Crystal record: Sr4Cu4SbAs3 (I4mm)

This crystal was built from SrCuBi (P4/nmm) by replacing Bi by As, then replacing 25% of the As by Sb in an ordered pattern.

VASP relaxed the cell in r2SCAN, with PBE PAW potentials (Cu, As, Sr_sv, Sb), a 500 eV cutoff, Gaussian smearing of 0.1 eV. A copy was also relaxed with PBEsol (VASP) and the machine-learned potential SevenNet-l3i5.

Computing times, on virtual CPUs of a shared Intel Xeon server
Method | k-points | One run
r2SCAN (VASP) | 6×6×6 | not given
r2SCAN (GPAW) | 6×6×6 | 8.8 min on 8 CPUs
PBEsol (VASP) | 6×6×6 | not given
HSE06 (VASP) | 6×6×6 | not given
SevenNet-l3i5 | n/a | under 1 s on 1 CPU
One run is the wall time to compute the 12-atom cell from scratch, at fixed geometry with those k-points, plus any analysis of its bands, orbitals and charges, which differs between methods. HSE06 (VASP) takes its exact exchange from every second k-point along each axis.

The density of states is a broadened average over interpolated bands, and can be 20% or more from the value at the Fermi level itself.

Formation energy (eV/atom): r2SCAN gives −0.781, PBEsol gives −0.680, SevenNet-l3i5 gives −0.687
Volume per atom (Å³): r2SCAN gives 22.94, PBEsol gives 22.16, SevenNet-l3i5 gives 23.61
Bulk modulus (GPa): SevenNet-l3i5 gives 37
Density of states within 0.4 eV of E_F (states/eV per atom): r2SCAN gives 0.08, PBEsol gives 0.15

It has no band gap in r2SCAN, and the states at the Fermi level are mainly Cu d and As p.

At 0 K, SevenNet-l3i5 finds no imaginary vibration in a supercell of 48 atoms. Its r2SCAN energy of mixing from SrCuAs and SrCuSb in the P4/nmm structure is +10 meV/atom.

{"space_group": "I4mm (No. 107)", "abc_angstrom": [6.245, 6.245, 14.12], "angles": [90, 90, 90], "sites": [["Cu", "8c", 0.2767, 0.2767, 0.2517], ["Sr", "2a", 0, 0, 0.913], ["Sr", "2a", 0, 0, 0.3971], ["Sr", "4b", 0, 0.5, 0.0928], ["Sb", "2a", 0, 0, 0.154], ["As", "2a", 0, 0, 0.638], ["As", "4b", 0, 0.5, 0.3526]]}